Relaxed structures: Al5P3As2

Films of Al5P3As2 with (100) faces were cut to different thicknesses. Each has the bulk's composition, and bare surfaces. Indices refer to the conventional cell of the ordered crystal (C2). On the cubic axes of the simpler crystal in which P and As aren't told apart, (100) is of the type {310}. The in-plane lattice was held at the bulk's, and all atoms relaxed.

The (100) surface of Al5P3As2 (C2), 4.4 Å film, relaxed in r2SCAN (our DFT code):
10
Lattice="5.5569 0 0 0 8.7837 0 0 0 16.5113" pbc="T T F"
P 1.817 6.039 6.664
As 4.683 3.637 7.176
Al 0.533 1.713 8.202
Al 3.274 6.819 8.227
Al 3.274 1.961 8.284
Al 1.282 4.39 8.256
Al 0.533 7.066 8.309
P 4.499 8.782 8.256
As 4.683 5.142 9.335
P 1.817 2.74 9.847

The (100) surface of Al5P3As2 (C2), 4.4 Å film, relaxed in PBEsol (GPAW):
10
Lattice="5.558 0 0 0 8.7848 0 0 0 16.5113" pbc="T T F"
P 1.771 6.041 6.629
As 4.672 3.671 7.171
Al 0.551 1.704 8.159
Al 3.301 6.786 8.155
Al 1.321 4.39 8.256
P 4.487 8.783 8.256
Al 3.301 1.995 8.357
Al 0.551 7.077 8.353
As 4.672 5.11 9.34
P 1.771 2.74 9.883

The (100) surface of Al5P3As2 (C2), 8.8 Å film, relaxed in r2SCAN (our DFT code):
20
Lattice="5.5569 0 0 0 8.7837 0 0 0 20.8993" pbc="T T F"
As 4.96 3.817 6.347
P 1.979 6.077 7.262
Al 5.22 6.363 7.356
Al 3.848 2.14 7.691
Al 0.955 4.167 8.166
P 4.62 8.685 8.166
Al 3.03 7.091 9.083
P 2.089 2.45 9.254
As 4.735 5.288 9.812
Al 0.515 0.739 9.938
Al 3.293 3.647 10.962
As 1.956 7.881 11.088
P 4.868 1.936 11.645
Al 0.251 6.079 11.816
Al 3.734 0.219 12.733
P 1.842 4.484 12.734
Al 1.07 2.245 13.208
Al 2.442 6.806 13.544
P 4.758 7.092 13.637
As 2.182 0.569 14.552

The (100) surface of Al5P3As2 (C2), 8.8 Å film, relaxed in PBEsol (GPAW):
20
Lattice="5.558 0 0 0 8.7848 0 0 0 20.8993" pbc="T T F"
As 4.95 3.86 6.353
P 2.002 6.054 7.231
Al 5.231 6.382 7.353
Al 3.871 2.178 7.736
Al 0.968 4.162 8.19
P 4.61 8.691 8.153
Al 3.012 7.096 9.07
P 2.085 2.426 9.282
As 4.739 5.291 9.795
Al 0.491 0.716 9.931
Al 3.27 3.67 10.968
As 1.96 7.88 11.104
P 4.864 1.96 11.618
Al 0.233 6.075 11.83
Al 3.747 0.224 12.71
P 1.831 4.48 12.746
Al 1.092 2.208 13.164
Al 2.452 6.789 13.546
P 4.781 7.117 13.669
As 2.171 0.526 14.546

The (100) surface of Al5P3As2 (C2), 13.2 Å film, relaxed in r2SCAN (our DFT code):
30
Lattice="5.5569 0 0 0 8.7837 0 0 0 25.2873" pbc="T T F"
As 4.955 3.876 6.366
P 2.013 6.067 7.267
Al 5.281 6.439 7.344
Al 3.807 2.167 7.64
P 4.621 8.714 8.132
Al 0.903 4.229 8.225
Al 3.084 7.084 9.071
P 2.042 2.458 9.185
Al 0.488 0.776 9.918
As 4.774 5.289 9.938
Al 3.32 3.503 10.896
As 1.903 7.896 10.982
P 4.743 1.763 11.685
Al 0.518 6.113 11.854
P 1.95 4.388 12.644
Al 3.45 8.78 12.644
Al 0.518 2.662 13.434
P 4.743 7.012 13.603
As 1.903 0.879 14.305
Al 3.32 5.272 14.392
As 4.774 3.486 15.35
Al 0.488 7.999 15.37
P 2.042 6.317 16.103
Al 3.084 1.691 16.216
Al 0.903 4.547 17.062
P 4.621 0.062 17.155
Al 3.807 6.609 17.648
Al 5.281 2.336 17.944
P 2.013 2.709 18.02
As 4.955 4.9 18.922

The (100) surface of Al5P3As2 (C2), 13.2 Å film, relaxed in PBEsol (GPAW):
30
Lattice="5.558 0 0 0 8.7848 0 0 0 25.2873" pbc="T T F"
As 4.94 3.93 6.37
P 2.043 6.043 7.232
Al 5.3 6.462 7.355
Al 3.83 2.204 7.674
P 4.61 8.724 8.128
Al 0.917 4.228 8.241
Al 3.072 7.083 9.061
P 2.037 2.438 9.197
Al 0.468 0.763 9.915
As 4.78 5.292 9.924
Al 3.313 3.509 10.892
As 1.897 7.892 10.991
P 4.739 1.769 11.677
Al 0.508 6.106 11.862
P 1.95 4.388 12.644
Al 3.461 8.781 12.644
Al 0.508 2.671 13.426
P 4.739 7.007 13.61
As 1.897 0.885 14.297
Al 3.313 5.267 14.395
As 4.78 3.485 15.363
Al 0.468 8.013 15.373
P 2.037 6.339 16.09
Al 3.072 1.694 16.227
Al 0.917 4.549 17.047
P 4.61 0.052 17.159
Al 3.83 6.572 17.614
Al 5.3 2.315 17.932
P 2.043 2.733 18.056
As 4.94 4.847 18.918

The (100) surface of Al5P3As2 (C2), 17.6 Å film, relaxed in r2SCAN (our DFT code):
40
Lattice="5.5569 0 0 0 8.7837 0 0 0 29.6754" pbc="T T F"
As 4.963 3.863 6.36
P 2.006 6.081 7.281
Al 5.261 6.414 7.355
Al 3.812 2.157 7.637
P 4.617 8.706 8.136
Al 0.921 4.217 8.212
Al 3.073 7.097 9.088
P 2.051 2.448 9.187
Al 0.482 0.77 9.918
As 4.772 5.286 9.912
Al 3.335 3.504 10.889
As 1.891 7.904 11.007
P 4.759 1.766 11.697
Al 0.5 6.099 11.832
P 1.951 4.383 12.622
Al 3.425 0.038 12.668
Al 0.585 2.623 13.436
P 4.7 7.02 13.548
As 1.958 0.866 14.442
Al 3.284 5.304 14.375
As 4.737 3.515 15.233
Al 0.506 7.862 15.3
P 1.922 6.145 16.127
Al 3.363 1.759 16.24
Al 0.647 4.343 17.007
P 4.729 8.782 17.053
Al 3.278 7.066 17.843
P 1.981 2.615 17.979
As 4.669 5.261 18.668
Al 0.557 0.878 18.786
Al 3.261 3.612 19.757
As 1.994 7.879 19.764
P 4.829 1.934 20.489
Al 0.295 6.069 20.587
Al 3.7 0.164 21.463
P 1.838 4.459 21.54
Al 1.034 2.225 22.038
Al 2.482 6.752 22.32
P 4.785 7.085 22.394
As 2.185 0.519 23.316

The (100) surface of Al5P3As2 (C2), 17.6 Å film, relaxed in PBEsol (GPAW):
40
Lattice="5.558 0 0 0 8.7848 0 0 0 29.6754" pbc="T T F"
As 4.955 3.919 6.361
P 2.036 6.065 7.247
Al 5.278 6.441 7.362
Al 3.835 2.201 7.669
P 4.605 8.722 8.13
Al 0.937 4.222 8.229
Al 3.062 7.102 9.079
P 2.047 2.432 9.201
Al 0.463 0.761 9.913
As 4.779 5.293 9.895
Al 3.332 3.516 10.887
As 1.883 7.903 11.016
P 4.76 1.778 11.689
Al 0.487 6.091 11.839
P 1.95 4.385 12.623
Al 3.432 0.05 12.666
Al 0.588 2.621 13.431
P 4.693 7.025 13.548
As 1.958 0.862 14.447
Al 3.278 5.31 14.375
As 4.737 3.52 15.228
Al 0.499 7.857 15.3
P 1.914 6.142 16.127
Al 3.367 1.761 16.244
Al 0.653 4.332 17.01
P 4.729 8.781 17.052
Al 3.266 7.076 17.836
P 1.981 2.604 17.986
As 4.662 5.264 18.659
Al 0.553 0.867 18.788
Al 3.242 3.621 19.762
As 2 7.874 19.78
P 4.826 1.95 20.474
Al 0.283 6.065 20.596
Al 3.716 0.16 21.446
P 1.826 4.445 21.546
Al 1.056 2.181 22.006
Al 2.499 6.726 22.314
P 4.815 7.102 22.428
As 2.176 0.463 23.314
